Relaxed structures: Ir4Co5

Films of Ir4Co5 were cut with (100) or (110) faces. Each has the bulk's composition, and bare surfaces. Indices refer to the conventional cell of the ordered crystal (I4/mmm). On the cubic axes of the simpler crystal in which Co and Ir aren't told apart, (100) is of the type {110} and (110) is of the type {100}. The in-plane lattice was held at the bulk's, and all atoms relaxed.

Ir4Co5 (I4/mmm), spin-polarized, relaxed in r2SCAN:
{"group": "I4/mmm", "cell": {"a": 7.824, "c": 3.668}, "sites": [["Co", "2a", 0, 0, 0], ["Co", "8i", 0, 0.3425, 0], ["Ir", "8h", 0.1661, 0.1661, 0.5]]}

Ir4Co5 (I4/mmm), spin-polarized, relaxed in r2SCAN+rVV10:
{"group": "I4/mmm", "cell": {"a": 7.8, "c": 3.655}, "sites": [["Co", "2a", 0, 0, 0], ["Co", "8i", 0, 0.3423, 0], ["Ir", "8h", 0.1661, 0.1661, 0.5]]}

The (100) surface of Ir4Co5 (I4/mmm), 7.7 Å film, spin-polarized, relaxed in r2SCAN:
18
Lattice="3.668 0 0 0 7.8235 0 0 0 19.4472" pbc="T T F"
Ir 0 2.572 6.543
Ir 0 5.251 6.543
Co 0 0 6.719
Co 1.834 3.912 7.641
Co 1.834 1.267 7.697
Co 1.834 6.557 7.697
Co 0 0 9.035
Ir 0 2.615 9.072
Ir 0 5.209 9.072
Ir 1.834 1.297 10.375
Co 1.834 3.912 10.412
Ir 1.834 6.526 10.375
Co 0 0 11.806
Co 0 2.645 11.75
Co 0 5.179 11.75
Co 1.834 3.912 12.728
Ir 1.834 1.339 12.904
Ir 1.834 6.484 12.904

The (100) surface of Ir4Co5 (I4/mmm), 7.7 Å film, spin-polarized, relaxed in PBEsol:
18
Lattice="3.6116 0 0 0 7.7487 0 0 0 19.4472" pbc="T T F"
Ir 0 2.553 6.565
Ir 0 5.196 6.565
Co 0 0 6.738
Co 1.806 1.255 7.741
Co 1.806 3.874 7.693
Co 1.806 6.494 7.741
Co 0 0 9.089
Ir 0 2.586 9.064
Ir 0 5.163 9.064
Ir 1.806 1.288 10.383
Co 1.806 3.874 10.358
Ir 1.806 6.46 10.383
Co 0 2.62 11.706
Co 0 5.129 11.706
Co 0 0 11.754
Co 1.806 3.874 12.709
Ir 1.806 1.322 12.882
Ir 1.806 6.427 12.882

The (100) surface of Ir4Co5 (I4/mmm), 7.7 Å film, spin-polarized, relaxed in r2SCAN+rVV10:
18
Lattice="3.6542 0 0 0 7.8 0 0 0 19.4472" pbc="T T F"
Ir 0 2.566 6.548
Ir 0 5.234 6.548
Co 0 0 6.72
Co 1.827 1.261 7.706
Co 1.827 3.9 7.654
Co 1.827 6.539 7.706
Co 0 0 9.038
Ir 0 2.607 9.073
Ir 0 5.193 9.073
Ir 1.827 1.293 10.375
Co 1.827 3.9 10.409
Ir 1.827 6.507 10.375
Co 0 2.639 11.741
Co 0 5.161 11.741
Co 0 0 11.793
Co 1.827 3.9 12.727
Ir 1.827 1.334 12.899
Ir 1.827 6.466 12.899

The (110) surface of Ir4Co5 (I4/mmm), 11.0 Å film, spin-polarized, relaxed in r2SCAN:
18
Lattice="5.8281 -0.0095 0 -1.1485 3.4835 0 0 0 22.1719" pbc="T T F"
Ir 0 0 6.477
Co 3.526 1.163 6.493
Co 1.153 2.311 6.493
Ir 1.741 0.574 8.3
Co -0.574 1.742 8.254
Ir 2.939 2.9 8.3
Ir 0 0 10.173
Co 3.45 1.138 10.207
Co 1.229 2.336 10.207
Co 1.804 0.595 11.965
Ir -0.574 1.742 11.999
Co 2.876 2.879 11.965
Co 0 0 13.917
Ir 3.513 1.158 13.872
Ir 1.167 2.316 13.872
Co 1.728 0.57 15.679
Ir -0.574 1.742 15.695
Co 2.952 2.904 15.679

The (110) surface of Ir4Co5 (I4/mmm), 11.0 Å film, spin-polarized, relaxed in PBEsol:
18
Lattice="5.7691 0.0007 0 -1.1309 3.43 0 0 0 22.1719" pbc="T T F"
Ir 0 0 6.546
Co 3.499 1.154 6.594
Co 1.139 2.277 6.594
Ir 1.73 0.57 8.33
Co -0.565 1.715 8.289
Ir 2.908 2.86 8.33
Ir 0 0 10.173
Co 3.44 1.134 10.218
Co 1.198 2.296 10.218
Co 1.764 0.582 11.954
Ir -0.565 1.715 11.999
Co 2.874 2.849 11.954
Ir 3.474 1.145 13.842
Ir 1.164 2.285 13.842
Co 0 0 13.883
Co 1.705 0.562 15.578
Ir -0.565 1.715 15.626
Co 2.933 2.869 15.578

The (110) surface of Ir4Co5 (I4/mmm), 11.0 Å film, spin-polarized, relaxed in r2SCAN+rVV10:
18
Lattice="5.8102 -0.0082 0 -1.1442 3.4704 0 0 0 22.1719" pbc="T T F"
Ir 0 0 6.485
Co 3.515 1.159 6.502
Co 1.151 2.303 6.502
Ir 1.735 0.572 8.31
Co -0.572 1.735 8.266
Ir 2.931 2.89 8.31
Ir 0 0 10.174
Co 3.44 1.134 10.209
Co 1.226 2.328 10.209
Co 1.798 0.593 11.963
Ir -0.572 1.735 11.997
Co 2.868 2.869 11.963
Co 0 0 13.906
Ir 3.503 1.155 13.862
Ir 1.163 2.307 13.862
Co 1.723 0.568 15.67
Ir -0.572 1.735 15.687
Co 2.943 2.894 15.67
